Relaxed structures: SnSi7C8

A uniaxial stress strained SnSi7C8 along [001]. Positive strain is tensile. Indices refer to the conventional cell of the ordered crystal (Cm). On the hexagonal axes of the simpler crystal in which Si and Sn aren't told apart, [001] is of the type <10-10>. The atoms and the rest of the lattice relaxed, so that the only stress is the imposed one.

SnSi7C8 (Cm), -1.5% uniaxial strain along [001], relaxed in PBE (VASP):
{"group": "Cm", "cell": {"a": 21.403, "b": 3.164, "c": 5.389, "beta": 104.57}, "sites": [["C", "2a", 0.1143, 0.5, 0.9512], ["C", "2a", 0.1257, 0, 0.4604], ["C", "2a", 0.2535, 0.5, 0.7277], ["C", "2a", 0.2587, 0, 0.287], ["C", "2a", 0.3742, 0, 0.0376], ["C", "2a", 0.3786, 0.5, 0.5423], ["C", "2a", 0.4975, 0.5, 0.0012], ["C", "2a", 0.4999, 0, 0.4954], ["Si", "2a", 0.0889, 0, 0.0947], ["Si", "2a", 0.0921, 0.5, 0.5885], ["Si", "2a", 0.2209, 0, 0.5539], ["Si", "2a", 0.3453, 0.5, 0.8389], ["Si", "2a", 0.3478, 0, 0.3507], ["Si", "2a", 0.4668, 0, 0.1319], ["Si", "2a", 0.47, 0.5, 0.6348], ["Sn", "2a", 0.2178, 0.5, 0.0557]]}

SnSi7C8 (Cm), -3% uniaxial strain along [001], relaxed in PBE (VASP):
{"group": "Cm", "cell": {"a": 21.409, "b": 3.177, "c": 5.306, "beta": 104.35}, "sites": [["C", "2a", 0, 0.5, 0.5048], ["C", "2a", 0.1142, 0.5, 0.2737], ["C", "2a", 0.1259, 0, 0.788], ["C", "2a", 0.2536, 0.5, 0.7791], ["C", "2a", 0.259, 0, 0.2309], ["C", "2a", 0.3744, 0, 0.7146], ["C", "2a", 0.3787, 0.5, 0.2186], ["C", "2a", 0.4975, 0.5, 0.994], ["Si", "2a", 0.0887, 0, 0.0809], ["Si", "2a", 0.092, 0.5, 0.5944], ["Si", "2a", 0.2209, 0, 0.8856], ["Si", "2a", 0.3452, 0.5, 0.8532], ["Si", "2a", 0.3479, 0, 0.347], ["Si", "2a", 0.4667, 0, 0.8036], ["Si", "2a", 0.47, 0.5, 0.3071], ["Sn", "2a", 0.2174, 0.5, 0.3764]]}

SnSi7C8 (Cm), -4.5% uniaxial strain along [001], relaxed in PBE (VASP):
{"group": "Cm", "cell": {"a": 21.41, "b": 3.191, "c": 5.224, "beta": 104.11}, "sites": [["C", "2a", 0.0001, 0.5, 0.5053], ["C", "2a", 0.114, 0.5, 0.2696], ["C", "2a", 0.1261, 0, 0.7847], ["C", "2a", 0.2536, 0.5, 0.7787], ["C", "2a", 0.2593, 0, 0.2315], ["C", "2a", 0.3745, 0, 0.7189], ["C", "2a", 0.3789, 0.5, 0.2228], ["C", "2a", 0.4976, 0.5, 0.9942], ["Si", "2a", 0.0885, 0, 0.0786], ["Si", "2a", 0.092, 0.5, 0.5931], ["Si", "2a", 0.221, 0, 0.8831], ["Si", "2a", 0.3451, 0.5, 0.855], ["Si", "2a", 0.3479, 0, 0.3491], ["Si", "2a", 0.4665, 0, 0.8058], ["Si", "2a", 0.4699, 0.5, 0.3094], ["Sn", "2a", 0.217, 0.5, 0.3723]]}

SnSi7C8 (Cm), -4.5% uniaxial strain along [001], other dimensions held, relaxed in PBE (VASP):
{"group": "Cm", "cell": {"a": 21.333, "b": 3.153, "c": 5.224, "beta": 104.15}, "sites": [["C", "2a", 0.0002, 0.5, 0.495], ["C", "2a", 0.114, 0.5, 0.9564], ["C", "2a", 0.1262, 0, 0.4658], ["C", "2a", 0.2537, 0.5, 0.7288], ["C", "2a", 0.2593, 0, 0.2872], ["C", "2a", 0.3745, 0, 0.032], ["C", "2a", 0.379, 0.5, 0.537], ["C", "2a", 0.4976, 0.5, 0.0011], ["Si", "2a", 0.0884, 0, 0.0975], ["Si", "2a", 0.0919, 0.5, 0.5897], ["Si", "2a", 0.221, 0, 0.5579], ["Si", "2a", 0.3451, 0.5, 0.8362], ["Si", "2a", 0.3479, 0, 0.3478], ["Si", "2a", 0.4665, 0, 0.1282], ["Si", "2a", 0.47, 0.5, 0.6315], ["Sn", "2a", 0.2168, 0.5, 0.0598]]}
